Relaxed structures: MnCo4Ni4

In MnCo4Ni4, every Ni atom was replaced by Fe or Pd. Each began in the structure of MnCo4Ni4, and the atoms and the lattice relaxed within its symmetry.

MnCo4Ni4 (I4/mmm), spin-polarized, relaxed in r2SCAN:
{"group": "I4/mmm", "cell": {"a": 7.498, "c": 3.507}, "sites": [["Co", "8i", 0, 0.3411, 0], ["Mn", "2a", 0, 0, 0], ["Ni", "8h", 0.1699, 0.1699, 0.5]]}

MnCo4Ni4 (I4/mmm), spin-polarized, relaxed in HSE06 (doubtful):
{"group": "I4/mmm", "cell": {"a": 7.798, "c": 3.612}, "sites": [["Co", "8i", 0, 0.3387, 0], ["Mn", "2a", 0, 0, 0], ["Ni", "8h", 0.1717, 0.1717, 0.5]]}

MnCo4Fe4 (I4/mmm), spin-polarized, relaxed in r2SCAN (doubtful):
{"group": "I4/mmm", "cell": {"a": 7.327, "c": 3.936}, "sites": [["Co", "8i", 0, 0.3405, 0], ["Fe", "8h", 0.1704, 0.1704, 0.5], ["Mn", "2a", 0, 0, 0]]}

MnCo4Fe4 (I4/mmm), spin-polarized, relaxed in HSE06 (doubtful):
{"group": "I4/mmm", "cell": {"a": 7.93, "c": 3.678}, "sites": [["Co", "8i", 0, 0.3325, 0], ["Fe", "8h", 0.1729, 0.1729, 0.5], ["Mn", "2a", 0, 0, 0]]}

MnCo4Pd4 (I4/mmm), spin-polarized, relaxed in r2SCAN:
{"group": "I4/mmm", "cell": {"a": 8.033, "c": 3.703}, "sites": [["Co", "8i", 0, 0.3554, 0], ["Mn", "2a", 0, 0, 0], ["Pd", "8h", 0.168, 0.168, 0.5]]}

MnCo4Pd4 (I4/mmm), held on the lattice of MnCo4Ni4, spin-polarized, relaxed in PBEsol:
{"group": "I4/mmm", "cell": {"a": 7.409, "c": 3.478}, "sites": [["Co", "8i", 0, 0.3477, 0], ["Mn", "2a", 0, 0, 0], ["Pd", "8h", 0.1671, 0.1671, 0.5]]}

MnCo4Pd4 (I4/mmm), held on the lattice of MnCo4Ni4, spin-polarized, relaxed in r2SCAN:
{"group": "I4/mmm", "cell": {"a": 7.498, "c": 3.507}, "sites": [["Co", "8i", 0, 0.3505, 0], ["Mn", "2a", 0, 0, 0], ["Pd", "8h", 0.1678, 0.1678, 0.5]]}

MnCo4Pd4 (I4/mmm), held on the lattice of MnCo4Ni4, spin-polarized, relaxed in HSE06 (doubtful):
{"group": "I4/mmm", "cell": {"a": 7.802, "c": 3.608}, "sites": [["Co", "8i", 0, 0.348, 0], ["Mn", "2a", 0, 0, 0], ["Pd", "8h", 0.1677, 0.1677, 0.5]]}
